Relaxed structures from a DFT study of Ce on Zn's site in ZnO (P63mc)

They can include metastable forms and reference structures, such as a clean host or a free molecule. Learned potentials proposed many of the starting structures, and made any amorphous part.

A periodic cell (CeO36Zn35, charge +2), relaxed in r2SCAN:
72
Lattice="9.7064 0 0 4.8532 8.406 0 0 0 10.4233" pbc="T T T"
Zn 3.345 1.887 0.037
Zn 6.373 1.883 0.036
Zn 8.033 4.756 0.038
Zn 11.394 4.752 0.038
Zn 6.523 7.379 0.038
Zn 12.906 7.378 0.036
O 4.857 4.67 1.945
O 3.219 1.863 1.986
O 6.493 1.861 1.988
O 9.711 1.866 2.022
O 8.105 4.655 1.988
O 11.315 4.652 1.987
O 6.471 7.488 1.988
O 9.711 7.471 1.95
O 12.949 7.488 1.988
Zn 4.853 0.919 2.607
Zn 3.253 3.741 2.613
Zn 6.457 3.739 2.612
Zn 4.855 6.52 2.611
Zn 8.104 6.541 2.61
Zn 11.313 6.539 2.608
Zn 1.657 0.91 2.704
Zn 8.054 0.91 2.704
Zn 9.707 3.773 2.705
O 4.86 0.936 4.565
O 3.251 3.743 4.572
O 6.469 3.744 4.57
O 4.862 6.529 4.569
O 8.106 6.546 4.569
O 11.331 6.542 4.566
O 1.605 0.944 4.657
O 8.118 0.949 4.658
O 9.71 3.718 4.657
Zn 3.266 1.887 5.192
Zn 6.454 1.89 5.191
Zn 4.861 4.673 5.223
Zn 8.066 4.689 5.191
Zn 11.357 4.686 5.191
Zn 6.478 7.44 5.191
Zn 12.955 7.443 5.191
Zn 9.723 7.482 5.196
Zn 9.718 1.873 5.324
O 3.259 1.89 7.166
O 6.452 1.889 7.165
O 4.857 4.67 7.2
O 8.058 4.678 7.166
O 11.357 4.676 7.165
O 6.467 7.437 7.166
O 12.955 7.439 7.165
O 9.713 7.473 7.168
O 9.711 1.868 7.435
Zn 1.718 0.873 7.686
Zn 7.993 0.874 7.689
Zn 9.706 3.849 7.689
Zn 4.855 0.927 7.781
Zn 3.248 3.74 7.812
Zn 6.462 3.737 7.813
Zn 4.855 6.526 7.813
Zn 8.101 6.541 7.78
Zn 11.321 6.539 7.781
O 1.789 0.843 9.733
O 7.928 0.84 9.736
O 9.713 3.924 9.734
O 4.857 0.922 9.758
O 3.225 3.729 9.802
O 6.502 3.725 9.802
O 8.113 6.549 9.756
O 11.318 6.544 9.757
O 4.862 6.571 9.802
Ce 9.707 1.87 10.265
Zn 4.867 4.678 10.404
Zn 9.717 7.477 10.407

A periodic cell (CeO36Zn35), relaxed in r2SCAN:
72
Lattice="9.7064 0 0 4.8532 8.406 0 0 0 10.4233" pbc="T T T"
Zn 3.331 1.883 0.035
Zn 6.396 1.881 0.034
Zn 8.034 4.739 0.043
Zn 11.389 4.741 0.042
Zn 6.508 7.379 0.041
Zn 12.914 7.386 0.04
O 3.224 1.862 1.995
O 6.492 1.862 1.995
O 4.859 4.673 1.96
O 8.104 4.668 2.003
O 11.318 4.667 2.003
O 6.473 7.493 1.999
O 9.711 7.474 1.963
O 12.949 7.493 2
O 9.712 1.878 2.14
Zn 4.857 0.925 2.611
Zn 3.25 3.741 2.61
Zn 6.464 3.74 2.611
Zn 4.856 6.528 2.611
Zn 8.101 6.548 2.618
Zn 11.32 6.548 2.616
Zn 1.662 0.913 2.726
Zn 8.053 0.913 2.725
Zn 9.709 3.791 2.723
O 4.858 0.929 4.573
O 3.248 3.743 4.573
O 6.469 3.742 4.574
O 4.857 6.531 4.573
O 8.102 6.544 4.58
O 11.324 6.545 4.578
O 1.61 0.94 4.675
O 8.107 0.944 4.676
O 9.711 3.724 4.674
Zn 3.265 1.887 5.196
Zn 6.451 1.888 5.199
Zn 4.86 4.673 5.217
Zn 8.067 4.685 5.202
Zn 11.356 4.686 5.198
Zn 6.474 7.441 5.2
Zn 12.95 7.445 5.201
Zn 9.715 7.477 5.21
Zn 9.714 1.873 5.332
O 3.269 1.89 7.165
O 6.45 1.889 7.168
O 4.858 4.671 7.189
O 8.063 4.68 7.172
O 11.357 4.681 7.17
O 6.47 7.433 7.169
O 12.949 7.438 7.17
O 9.712 7.474 7.184
O 9.716 1.867 7.39
Zn 1.711 0.88 7.701
Zn 8.009 0.884 7.707
Zn 9.709 3.833 7.72
Zn 4.857 0.931 7.803
Zn 3.249 3.741 7.819
Zn 6.463 3.739 7.82
Zn 4.854 6.527 7.822
Zn 8.097 6.538 7.802
Zn 11.322 6.538 7.804
O 1.831 0.807 9.709
O 7.903 0.816 9.715
O 9.712 3.963 9.732
O 4.862 0.92 9.776
O 3.229 3.73 9.8
O 6.486 3.729 9.801
O 4.856 6.549 9.801
O 8.108 6.543 9.774
O 11.315 6.545 9.776
Ce 9.725 1.86 10.341
Zn 4.858 4.669 10.415
Zn 9.711 7.473 10.419

A periodic cell (CeO36Zn35, charge +1, atomic moments summing to 0.9 μB), relaxed in r2SCAN:
72
Lattice="9.7064 0 0 4.8532 8.406 0 0 0 10.4233" pbc="T T T"
Zn 3.33 1.882 0.026
Zn 6.411 1.877 0.012
Zn 8.057 4.743 0.019
Zn 11.389 4.743 0.028
Zn 6.519 7.405 0.024
Zn 12.93 7.41 0.027
O 3.231 1.858 1.989
O 6.499 1.86 1.98
O 4.864 4.668 1.952
O 8.112 4.655 1.984
O 11.325 4.655 1.991
O 6.482 7.487 1.989
O 9.718 7.468 1.954
O 12.96 7.485 1.991
O 9.716 1.868 2.143
Zn 4.868 0.919 2.601
Zn 3.259 3.735 2.605
Zn 6.47 3.737 2.601
Zn 4.869 6.521 2.606
Zn 8.111 6.536 2.604
Zn 11.327 6.539 2.601
Zn 1.667 0.909 2.714
Zn 8.056 0.908 2.713
Zn 9.717 3.783 2.715
O 4.863 0.929 4.564
O 3.255 3.743 4.567
O 6.469 3.743 4.565
O 4.863 6.525 4.568
O 8.104 6.543 4.566
O 11.327 6.544 4.564
O 1.621 0.937 4.67
O 8.104 0.939 4.669
O 9.715 3.734 4.671
Zn 3.272 1.888 5.195
Zn 6.452 1.889 5.195
Zn 4.862 4.67 5.225
Zn 8.064 4.688 5.197
Zn 11.364 4.688 5.196
Zn 6.477 7.438 5.196
Zn 12.953 7.439 5.194
Zn 9.717 7.476 5.203
Zn 9.718 1.872 5.305
O 3.275 1.889 7.161
O 6.457 1.885 7.163
O 4.868 4.664 7.199
O 8.068 4.679 7.165
O 11.376 4.681 7.164
O 6.477 7.434 7.164
O 12.963 7.428 7.162
O 9.719 7.469 7.176
O 9.72 1.867 7.362
Zn 1.714 0.883 7.703
Zn 8.02 0.876 7.697
Zn 9.723 3.833 7.702
Zn 4.864 0.927 7.797
Zn 3.257 3.733 7.825
Zn 6.478 3.732 7.82
Zn 4.869 6.523 7.822
Zn 8.103 6.536 7.799
Zn 11.332 6.537 7.803
O 1.833 0.823 9.704
O 7.915 0.826 9.701
O 9.725 3.982 9.701
O 4.867 0.927 9.769
O 3.24 3.734 9.807
O 6.499 3.732 9.803
O 4.87 6.556 9.804
O 8.116 6.552 9.77
O 11.334 6.552 9.775
Ce 9.729 1.886 10.324
Zn 4.872 4.676 10.406
Zn 9.725 7.479 10.405

A periodic cell (CeO70Zn69, charge +2), relaxed in r2SCAN:
140
Lattice="9.7064 5.604 -5.2116 3.2355 11.208 5.2116 11.3242 -2.802 5.2116" pbc="T T T"
O 8.094 4.675 -3.233
O 11.312 4.688 -3.225
O 9.71 7.472 -3.21
Zn 6.469 3.725 -2.583
Zn 9.708 3.737 -2.576
Zn 8.042 6.51 -2.548
Zn 11.375 6.514 -2.523
O 1.795 0.831 -0.657
O 19.227 3.627 -0.663
O 6.463 3.733 -0.615
O 9.694 3.749 -0.609
O 12.907 3.743 -0.615
O 16.103 3.711 -0.632
O 8.092 6.538 -0.607
O 11.329 6.546 -0.583
O 14.562 6.549 -0.594
O 9.717 9.339 -0.582
O 12.949 9.343 -0.592
O 11.337 12.136 -0.596
Zn 3.386 1.875 0.045
Zn 6.511 1.873 0.031
Zn 9.692 1.887 0.01
Zn 12.958 1.885 0.004
Zn 4.853 4.666 0.016
Zn 8.074 4.668 0.028
Zn 11.304 4.672 0.039
Zn 14.51 4.68 0.015
Zn 17.634 4.677 0.025
Zn 6.463 7.458 0.027
Zn 9.703 7.469 0.038
Zn 16.173 7.486 0.04
Zn 8.08 10.254 0.04
Zn 12.954 13.063 0.039
Zn 12.949 7.487 0.052
Zn 11.341 10.271 0.053
Zn 14.562 10.274 0.058
O 4.826 -0.917 1.993
O 3.225 1.872 1.996
O 6.457 1.882 2.005
O 9.669 1.9 1.996
O 12.976 1.896 1.99
O 16.191 1.873 1.996
O 1.618 4.654 1.997
O 4.84 4.661 1.987
O 8.067 4.675 1.995
O 11.32 4.674 2.006
O 14.571 4.683 1.986
O 17.803 4.668 1.979
O 6.466 7.45 1.994
O 19.423 7.449 1.986
O 9.702 7.469 2.004
O 12.949 7.492 2.025
O 16.193 7.483 2.015
O 8.092 10.267 2.007
O 11.345 10.269 2.025
O 14.564 10.276 2.038
O 17.784 10.259 2.023
O 9.725 13.078 1.986
O 12.962 13.082 2.014
O 16.161 13.071 2.022
Zn 11.322 1.061 2.507
Zn 4.859 0.94 2.646
Zn 14.579 0.942 2.615
Zn 8.063 0.951 2.626
Zn 6.457 3.75 2.639
Zn 16.167 3.736 2.627
Zn 9.687 3.779 2.628
Zn 12.952 3.771 2.619
Zn 4.86 6.517 2.638
Zn 8.087 6.536 2.628
Zn 11.328 6.549 2.617
Zn 14.568 6.545 2.617
Zn 17.797 6.535 2.635
Zn 6.499 9.3 2.628
Zn 9.719 9.335 2.618
Zn 19.409 9.333 2.626
Zn 8.127 12.131 2.621
Zn 11.336 12.145 2.617
Zn 17.792 12.137 2.624
Zn 16.171 14.94 2.626
Zn 3.246 3.739 2.656
Zn 21.036 6.592 2.689
Zn 12.958 9.348 2.685
Zn 16.168 9.341 2.682
Zn 14.558 12.131 2.682
O 8.107 0.922 4.612
O 14.531 0.913 4.602
O 11.326 1.139 4.553
O 6.465 3.736 4.615
O 16.175 3.725 4.596
O 9.691 3.799 4.601
O 12.957 3.795 4.592
O 4.852 6.53 4.614
O 8.087 6.536 4.603
O 14.569 6.544 4.595
O 17.8 6.519 4.602
O 11.327 6.553 4.595
O 6.519 9.294 4.601
O 9.723 9.331 4.596
O 19.404 9.304 4.596
O 3.236 9.36 4.611
O 8.151 12.121 4.593
O 11.338 12.144 4.595
O 17.784 12.133 4.6
O 20.975 12.087 4.58
O 16.164 9.344 4.682
O 12.968 9.354 4.684
O 14.559 12.126 4.682
Ce 11.315 -0.935 5.036
Zn 9.625 1.988 5.246
Zn 11.327 4.701 5.228
Zn 14.587 4.695 5.238
Zn 16.185 7.447 5.221
Zn 9.702 7.467 5.213
Zn 12.947 7.455 5.211
Zn 4.917 10.141 5.247
Zn 21.017 10.223 5.227
Zn 8.119 10.257 5.23
Zn 11.313 10.286 5.211
Zn 17.82 10.276 5.216
Zn 22.576 12.93 5.237
Zn 19.394 13.061 5.236
Zn 13.028 1.99 5.258
Zn 8.058 4.692 5.256
Zn 6.476 7.433 5.255
Zn 14.568 10.277 5.326
O 11.327 4.635 7.203
O 14.566 4.648 7.214
O 12.938 7.42 7.202
O 16.187 7.421 7.208
O 9.698 7.465 7.195
O 11.278 10.294 7.203
O 17.838 10.285 7.202
O 14.559 10.272 7.473
Zn 12.827 9.272 7.711
Zn 16.287 9.271 7.718
Zn 11.293 6.501 7.814
Zn 14.563 6.505 7.837
Zn 9.661 9.327 7.814
Zn 12.951 3.734 7.857

A periodic cell (CeO70Zn69, charge +1, atomic moments summing to 0.9 μB), relaxed in r2SCAN:
140
Lattice="9.7064 5.604 -5.2116 3.2355 11.208 5.2116 11.3242 -2.802 5.2116" pbc="T T T"
O 8.088 4.672 -3.224
O 11.319 4.683 -3.223
O 9.709 7.469 -3.063
Zn 6.467 3.724 -2.585
Zn 9.709 3.743 -2.582
Zn 8.044 6.505 -2.52
Zn 11.374 6.512 -2.511
O 19.183 3.603 -0.691
O 6.464 3.733 -0.613
O 12.909 3.744 -0.619
O 16.096 3.713 -0.633
O 9.695 3.753 -0.612
O 8.085 6.536 -0.573
O 11.343 6.542 -0.561
O 14.565 6.55 -0.602
O 12.951 9.343 -0.602
O 9.719 9.353 -0.562
O 11.339 12.136 -0.603
Zn 3.372 1.862 0.028
Zn 6.521 1.873 0.033
Zn 9.705 1.888 0.003
Zn 12.961 1.883 -0.001
Zn 4.851 4.668 0.014
Zn 8.074 4.663 0.034
Zn 11.307 4.667 0.042
Zn 14.511 4.682 0.014
Zn 17.652 4.665 0.018
Zn 6.458 7.463 0.032
Zn 9.71 7.473 0.028
Zn 12.958 7.489 0.049
Zn 16.179 7.482 0.035
Zn 8.077 10.258 0.042
Zn 14.562 10.274 0.048
Zn 12.953 13.068 0.034
Zn 11.349 10.276 0.051
O 4.832 -0.921 1.988
O 3.227 1.869 1.992
O 6.463 1.881 2.007
O 9.67 1.9 1.982
O 12.98 1.9 1.978
O 16.19 1.874 1.994
O 1.618 4.659 1.991
O 4.844 4.664 1.988
O 8.07 4.674 2.001
O 11.321 4.672 2.01
O 14.572 4.686 1.985
O 17.806 4.663 1.982
O 6.462 7.457 2
O 9.705 7.471 2.001
O 12.954 7.492 2.021
O 16.198 7.483 2.009
O 19.426 7.451 1.985
O 8.088 10.269 2.01
O 11.347 10.273 2.023
O 14.567 10.277 2.024
O 17.792 10.264 2.013
O 9.725 13.075 1.985
O 12.963 13.084 2.009
O 16.173 13.07 2.015
Zn 11.325 1.049 2.526
Zn 4.86 0.938 2.635
Zn 8.073 0.946 2.629
Zn 14.574 0.942 2.616
Zn 3.242 3.737 2.641
Zn 6.459 3.747 2.639
Zn 16.169 3.737 2.623
Zn 9.69 3.766 2.628
Zn 12.954 3.767 2.621
Zn 4.857 6.52 2.638
Zn 8.088 6.54 2.621
Zn 11.329 6.549 2.613
Zn 14.575 6.548 2.614
Zn 17.804 6.531 2.628
Zn 6.484 9.314 2.628
Zn 9.717 9.339 2.614
Zn 19.414 9.33 2.62
Zn 8.121 12.135 2.622
Zn 11.339 12.148 2.614
Zn 17.801 12.138 2.621
Zn 16.175 14.941 2.622
Zn 21.04 6.589 2.701
Zn 12.96 9.349 2.675
Zn 16.176 9.345 2.661
Zn 14.565 12.136 2.662
O 11.328 1.203 4.523
O 5.077 12.015 4.524
O 8.106 0.925 4.615
O 14.537 0.92 4.603
O 6.466 3.736 4.614
O 16.175 3.729 4.595
O 9.688 3.811 4.599
O 12.97 3.816 4.592
O 4.854 6.53 4.613
O 8.092 6.541 4.597
O 17.802 6.521 4.598
O 11.33 6.558 4.59
O 14.578 6.557 4.588
O 6.522 9.288 4.6
O 9.725 9.334 4.591
O 19.405 9.305 4.591
O 3.237 9.351 4.61
O 8.168 12.124 4.594
O 11.347 12.148 4.589
O 17.791 12.136 4.593
O 20.979 12.08 4.581
O 12.969 9.356 4.664
O 16.17 9.352 4.655
O 14.565 12.132 4.656
Ce 11.32 -0.932 5.117
Zn 9.647 1.984 5.234
Zn 13.009 1.992 5.238
Zn 8.061 4.697 5.247
Zn 11.329 4.702 5.222
Zn 14.594 4.712 5.239
Zn 6.479 7.435 5.248
Zn 9.707 7.471 5.212
Zn 12.952 7.462 5.205
Zn 16.193 7.464 5.216
Zn 4.918 10.165 5.235
Zn 21.02 10.223 5.225
Zn 8.117 10.259 5.223
Zn 11.319 10.288 5.206
Zn 17.82 10.278 5.211
Zn 22.582 12.958 5.233
Zn 19.402 13.063 5.231
Zn 14.571 10.282 5.318
O 11.329 4.641 7.198
O 14.569 4.656 7.214
O 12.942 7.424 7.188
O 16.183 7.434 7.195
O 9.707 7.467 7.193
O 11.281 10.297 7.189
O 17.842 10.29 7.19
O 14.558 10.279 7.39
Zn 12.845 9.284 7.731
Zn 16.269 9.294 7.736
Zn 12.953 3.736 7.846
Zn 11.308 6.509 7.816
Zn 14.564 6.516 7.839
Zn 9.674 9.332 7.813

A periodic cell (CeO36Zn35, charge +2), relaxed in HSE06:
72
Lattice="9.7064 0 0 4.8532 8.406 0 0 0 10.4233" pbc="T T T"
Zn 3.347 1.889 0.031
Zn 6.373 1.889 0.03
Zn 8.029 4.756 0.032
Zn 11.399 4.753 0.032
Zn 6.519 7.374 0.032
Zn 12.911 7.374 0.03
O 4.857 4.669 1.941
O 3.221 1.862 1.982
O 6.494 1.863 1.982
O 9.709 1.867 1.997
O 8.107 4.657 1.982
O 11.313 4.656 1.982
O 6.472 7.49 1.982
O 9.711 7.471 1.958
O 12.951 7.49 1.981
Zn 4.857 0.921 2.609
Zn 3.252 3.743 2.606
Zn 6.46 3.743 2.607
Zn 4.857 6.521 2.606
Zn 8.103 6.543 2.61
Zn 11.318 6.542 2.609
Zn 1.661 0.91 2.707
Zn 8.05 0.908 2.708
Zn 9.71 3.78 2.707
O 4.861 0.932 4.569
O 3.252 3.744 4.567
O 6.47 3.745 4.568
O 4.862 6.53 4.568
O 8.099 6.542 4.57
O 11.328 6.543 4.569
O 1.607 0.947 4.66
O 8.112 0.945 4.659
O 9.714 3.717 4.66
Zn 3.269 1.89 5.19
Zn 6.453 1.891 5.19
Zn 4.861 4.673 5.218
Zn 8.068 4.685 5.192
Zn 11.361 4.685 5.191
Zn 6.476 7.444 5.191
Zn 12.955 7.442 5.19
Zn 9.715 7.475 5.199
Zn 9.713 1.869 5.312
O 3.26 1.885 7.168
O 6.451 1.887 7.168
O 4.857 4.669 7.199
O 8.068 4.679 7.171
O 11.353 4.678 7.169
O 6.471 7.445 7.17
O 12.951 7.442 7.168
O 9.711 7.472 7.176
O 9.708 1.865 7.433
Zn 1.714 0.88 7.688
Zn 7.996 0.878 7.683
Zn 9.71 3.84 7.689
Zn 4.856 0.926 7.789
Zn 3.246 3.74 7.808
Zn 6.466 3.74 7.808
Zn 4.857 6.527 7.808
Zn 8.1 6.541 7.788
Zn 11.321 6.54 7.789
O 1.766 0.856 9.75
O 7.95 0.852 9.745
O 4.859 0.921 9.769
O 3.222 3.727 9.799
O 6.5 3.728 9.8
O 9.714 3.896 9.751
O 8.111 6.548 9.767
O 11.318 6.546 9.768
O 4.862 6.565 9.8
Ce 9.706 1.867 10.271
Zn 4.861 4.673 10.398
Zn 9.714 7.475 10.414

A periodic cell (CeO36Zn35, charge +1, net moment 1 μB), relaxed in HSE06:
72
Lattice="9.7064 0 0 4.8532 8.406 0 0 0 10.4233" pbc="T T T"
Zn 3.331 1.866 0.012
Zn 6.412 1.869 0.014
Zn 8.071 4.741 0.014
Zn 11.374 4.741 0.011
Zn 6.534 7.409 0.012
Zn 12.915 7.41 0.012
O 3.227 1.861 1.98
O 6.499 1.859 1.984
O 4.865 4.668 1.951
O 8.114 4.658 1.984
O 11.32 4.657 1.98
O 6.476 7.489 1.981
O 9.717 7.47 1.955
O 12.955 7.49 1.981
O 9.716 1.867 2.188
Zn 4.862 0.923 2.596
Zn 3.253 3.739 2.597
Zn 6.475 3.737 2.598
Zn 4.862 6.527 2.598
Zn 8.105 6.542 2.596
Zn 11.327 6.54 2.595
Zn 1.661 0.912 2.721
Zn 8.065 0.912 2.723
Zn 9.717 3.774 2.723
O 4.868 0.929 4.56
O 3.261 3.744 4.563
O 6.476 3.743 4.565
O 4.869 6.527 4.565
O 8.107 6.542 4.561
O 11.335 6.543 4.56
O 1.633 0.935 4.677
O 8.102 0.934 4.678
O 9.722 3.739 4.679
Zn 3.279 1.889 5.197
Zn 6.457 1.888 5.198
Zn 4.868 4.671 5.222
Zn 8.073 4.687 5.199
Zn 11.371 4.688 5.198
Zn 6.483 7.44 5.199
Zn 12.959 7.439 5.198
Zn 9.721 7.473 5.199
Zn 9.721 1.87 5.288
O 3.275 1.888 7.165
O 6.454 1.889 7.166
O 4.864 4.669 7.202
O 8.067 4.682 7.167
O 11.367 4.682 7.165
O 6.478 7.436 7.167
O 12.958 7.437 7.166
O 9.719 7.47 7.173
O 9.718 1.866 7.341
Zn 1.709 0.887 7.713
Zn 8.021 0.888 7.709
Zn 9.717 3.825 7.711
Zn 4.864 0.925 7.803
Zn 3.249 3.736 7.818
Zn 6.477 3.737 7.818
Zn 4.863 6.532 7.818
Zn 8.106 6.539 7.803
Zn 11.33 6.539 7.803
O 1.838 0.821 9.704
O 7.901 0.82 9.702
O 9.723 3.969 9.701
O 4.872 0.923 9.774
O 3.235 3.729 9.808
O 6.503 3.73 9.808
O 8.118 6.546 9.772
O 11.328 6.547 9.773
O 4.87 6.562 9.809
Ce 9.722 1.87 10.355
Zn 4.869 4.674 10.404
Zn 9.723 7.474 10.401

A periodic cell (CeO36Zn35, net moment 2 μB), relaxed in HSE06:
72
Lattice="9.7064 0 0 4.8532 8.406 0 0 0 10.4233" pbc="T T T"
Zn 3.316 1.881 0.028
Zn 6.403 1.882 0.028
Zn 8.04 4.727 0.034
Zn 11.381 4.725 0.032
Zn 6.502 7.391 0.031
Zn 12.923 7.396 0.03
Zn 9.712 7.471 0.001
O 3.23 1.863 1.994
O 6.488 1.863 1.994
O 4.859 4.672 1.963
O 8.104 4.67 1.999
O 11.32 4.671 1.999
O 6.476 7.489 1.996
O 9.712 7.474 1.972
O 12.948 7.489 1.995
O 9.711 1.877 2.119
Zn 4.859 0.926 2.613
Zn 3.248 3.742 2.604
Zn 6.467 3.741 2.606
Zn 4.857 6.529 2.605
Zn 8.101 6.548 2.618
Zn 11.322 6.548 2.617
Zn 1.661 0.916 2.713
Zn 8.055 0.915 2.712
Zn 9.712 3.789 2.711
O 4.859 0.927 4.581
O 3.247 3.743 4.573
O 6.47 3.743 4.575
O 4.858 6.531 4.574
O 8.101 6.543 4.585
O 11.322 6.545 4.584
O 1.617 0.94 4.668
O 8.101 0.94 4.667
O 9.712 3.73 4.667
Zn 3.267 1.888 5.2
Zn 6.453 1.887 5.202
Zn 4.858 4.672 5.217
Zn 8.069 4.684 5.205
Zn 11.356 4.685 5.204
Zn 6.473 7.444 5.202
Zn 12.95 7.445 5.203
Zn 9.712 7.475 5.222
Zn 9.712 1.872 5.304
O 3.268 1.885 7.169
O 6.45 1.885 7.172
O 4.859 4.67 7.19
O 8.068 4.683 7.177
O 11.354 4.684 7.175
O 6.475 7.44 7.172
O 12.948 7.442 7.174
O 9.711 7.473 7.199
O 9.712 1.867 7.356
Zn 1.7 0.89 7.707
Zn 8.018 0.891 7.711
Zn 9.711 3.821 7.719
Zn 4.858 0.932 7.813
Zn 3.247 3.74 7.819
Zn 6.468 3.74 7.821
Zn 4.857 6.529 7.82
Zn 8.095 6.538 7.814
Zn 11.326 6.538 7.814
O 1.794 0.828 9.717
O 7.93 0.835 9.723
O 9.71 3.924 9.734
O 4.859 0.923 9.788
O 3.232 3.729 9.799
O 6.483 3.73 9.802
O 4.858 6.543 9.801
O 8.105 6.54 9.787
O 11.319 6.541 9.789
Ce 9.719 1.861 10.36
Zn 4.857 4.666 10.414

A periodic cell (CeO36Zn35, charge +2), relaxed in DD-RSH-CAM:
72
Lattice="9.7064 0 0 4.8532 8.406 0 0 0 10.4233" pbc="T T T"
Zn 3.339 1.884 0.024
Zn 6.378 1.883 0.024
Zn 11.391 4.748 0.025
Zn 8.036 4.751 0.024
Zn 6.518 7.381 0.024
Zn 12.909 7.38 0.025
O 4.858 4.67 1.947
O 3.221 1.863 1.981
O 6.493 1.863 1.981
O 9.711 1.867 2.008
O 8.107 4.657 1.98
O 11.316 4.655 1.981
O 6.472 7.49 1.98
O 9.711 7.472 1.96
O 12.95 7.49 1.981
Zn 4.856 0.923 2.605
Zn 3.252 3.742 2.605
Zn 6.464 3.742 2.605
Zn 4.857 6.524 2.605
Zn 8.102 6.542 2.606
Zn 11.319 6.542 2.605
Zn 1.672 0.904 2.707
Zn 8.042 0.904 2.706
Zn 9.71 3.792 2.705
O 4.859 0.933 4.567
O 3.25 3.742 4.57
O 6.47 3.742 4.57
O 4.86 6.532 4.57
O 8.099 6.542 4.569
O 11.328 6.541 4.567
O 1.611 0.942 4.658
O 8.108 0.943 4.658
O 9.712 3.723 4.657
Zn 3.269 1.889 5.196
Zn 6.45 1.889 5.196
Zn 4.861 4.672 5.215
Zn 8.066 4.686 5.197
Zn 11.361 4.686 5.196
Zn 6.476 7.441 5.197
Zn 12.951 7.44 5.196
Zn 9.715 7.475 5.197
Zn 9.713 1.87 5.288
O 3.26 1.885 7.174
O 6.454 1.885 7.173
O 4.859 4.67 7.199
O 8.068 4.679 7.175
O 11.354 4.678 7.173
O 6.472 7.445 7.175
O 12.951 7.444 7.173
O 9.711 7.472 7.175
O 9.711 1.867 7.408
Zn 1.706 0.886 7.683
Zn 8.009 0.885 7.683
Zn 9.711 3.83 7.684
Zn 4.857 0.925 7.786
Zn 3.249 3.741 7.805
Zn 6.467 3.74 7.806
Zn 4.857 6.528 7.805
Zn 8.101 6.541 7.786
Zn 11.321 6.541 7.786
O 1.734 0.874 9.753
O 4.858 0.921 9.769
O 7.979 0.868 9.753
O 3.224 3.727 9.801
O 6.499 3.726 9.801
O 9.715 3.862 9.752
O 8.11 6.547 9.768
O 11.317 6.544 9.769
O 4.861 6.566 9.802
Ce 9.703 1.871 10.316
Zn 4.862 4.673 10.402
Zn 9.715 7.474 10.415

A periodic cell (CeO36Zn35, charge +1, net moment 1 μB), relaxed in DD-RSH-CAM:
72
Lattice="9.7064 0 0 4.8532 8.406 0 0 0 10.4233" pbc="T T T"
Zn 3.326 1.866 0.008
Zn 6.405 1.863 0.01
Zn 8.079 4.746 0.003
Zn 11.378 4.743 0.005
Zn 6.533 7.42 0.003
Zn 12.913 7.405 0.009
O 3.226 1.859 1.981
O 6.498 1.858 1.983
O 4.865 4.668 1.951
O 8.117 4.653 1.977
O 11.318 4.653 1.978
O 6.479 7.49 1.977
O 9.716 7.47 1.957
O 12.953 7.486 1.981
O 9.707 1.859 2.198
Zn 4.861 0.924 2.597
Zn 3.253 3.738 2.594
Zn 6.476 3.737 2.596
Zn 4.864 6.529 2.596
Zn 8.105 6.539 2.594
Zn 11.325 6.537 2.595
Zn 1.662 0.911 2.723
Zn 8.055 0.905 2.732
Zn 9.716 3.772 2.725
O 4.869 0.931 4.562
O 3.261 3.743 4.563
O 6.478 3.741 4.566
O 4.869 6.529 4.565
O 8.107 6.542 4.56
O 11.337 6.542 4.561
O 1.635 0.934 4.678
O 8.099 0.932 4.684
O 9.722 3.739 4.68
Zn 3.279 1.888 5.199
Zn 6.457 1.887 5.205
Zn 4.87 4.671 5.217
Zn 8.074 4.687 5.2
Zn 11.371 4.687 5.198
Zn 6.485 7.441 5.201
Zn 12.959 7.439 5.204
Zn 9.722 7.473 5.198
Zn 9.721 1.868 5.281
O 3.274 1.887 7.165
O 6.455 1.887 7.172
O 4.865 4.669 7.2
O 8.068 4.684 7.167
O 11.368 4.684 7.164
O 6.478 7.439 7.168
O 12.957 7.439 7.171
O 9.718 7.471 7.174
O 9.714 1.868 7.337
Zn 1.704 0.891 7.71
Zn 8.023 0.888 7.718
Zn 9.719 3.826 7.703
Zn 4.862 0.927 7.803
Zn 3.251 3.737 7.814
Zn 6.478 3.738 7.815
Zn 4.864 6.532 7.815
Zn 8.104 6.541 7.801
Zn 11.33 6.539 7.802
O 1.822 0.838 9.701
O 7.91 0.823 9.717
O 9.732 3.96 9.696
O 4.866 0.923 9.776
O 3.241 3.732 9.808
O 6.511 3.727 9.81
O 11.327 6.547 9.774
O 4.871 6.561 9.809
O 8.117 6.551 9.773
Ce 9.722 1.875 10.371
Zn 4.876 4.673 10.403
Zn 9.722 7.475 10.401
